Al3Au4Sn (Im-3m)

This crystal was modelled from Mg3Au4Sn (Im-3m) by replacing Mg by Al.

Method
r2SCAN: meta-GGA DFT (our DFT code), gave the structure
PBEsol: plane-wave DFT (our DFT code), relaxed for itself
PET-OMat-S: machine-learned potential, relaxed for itself

Computing times, on virtual CPUs of a shared AMD EPYC server
Method | k-points | One run
r2SCAN (our DFT code) | 8×8×8 | 42 s on 1 CPU
r2SCAN (GPAW) | 8×8×8 | not given
PBEsol (our DFT code) | 8×8×8 | 23 s on 1 CPU
OFR2 (VASP) | 8×8×8 | not given
HSE06 (our DFT code) | 7×7×7 | 55 s on 8 CPUs
PET-OMat-S | n/a | under 1 s on 1 CPU
One run is the wall time to compute the 8-atom cell from scratch, at fixed geometry with those k-points, plus any analysis of its bands, orbitals and charges, which differs between methods.

A machine-learned potential finds that this structure, once disturbed, distorts and gains at least 166 meV per atom. The density of states is a broadened average over interpolated bands, and can be 20% or more from the value at the Fermi level itself.

Structure
data_Al3Au4Sn
_symmetry_space_group_name_H-M 'Im-3m'
_symmetry_Int_Tables_number 229
_cell_length_a 6.587
_cell_length_b 6.587
_cell_length_c 6.587
_cell_angle_alpha 90
_cell_angle_beta 90
_cell_angle_gamma 90
loop_
_atom_site_label
_atom_site_fract_x
_atom_site_fract_y
_atom_site_fract_z
Al1 0 0 0.5
Sn1 0 0 0
Au1 0.25 0.25 0.25

Properties
Method | Formation energy (eV/atom) | Volume per atom (Å³) | Density of states at E_F (states/eV per atom) | Highest phonon at Γ (cm⁻¹)
r2SCAN | −0.029 | 17.86 | 0.39 | n/a
PBEsol | −0.129 | 17.66 | 0.41 | 188
PET-OMat-S | −0.116 | 18.30 | n/a | 174

It has no band gap in r2SCAN. It has none in HSE06 either.

Stability
At 0 K, PBEsol finds it unstable against strain.